Relaxed structures: Nb4N3

In Nb4N3, every Nb atom was replaced by Ti, Zr or Hf. Each began in the structure of Nb4N3, and the atoms and the lattice relaxed within its symmetry.

Hf4N3 (I4/mmm), held on the lattice of Nb4N3, relaxed in r2SCAN:
{"group": "I4/mmm", "cell": {"a": 4.396, "c": 8.615}, "sites": [["Hf", "4c", 0, 0.5, 0], ["Hf", "4e", 0, 0, 0.2461], ["N", "2a", 0, 0, 0], ["N", "4d", 0, 0.5, 0.25]]}

Hf4N3 (I4/mmm), held on the lattice of Nb4N3, relaxed in PBEsol:
{"group": "I4/mmm", "cell": {"a": 4.361, "c": 8.583}, "sites": [["Hf", "4c", 0, 0.5, 0], ["Hf", "4e", 0, 0, 0.2452], ["N", "2a", 0, 0, 0], ["N", "4d", 0, 0.5, 0.25]]}
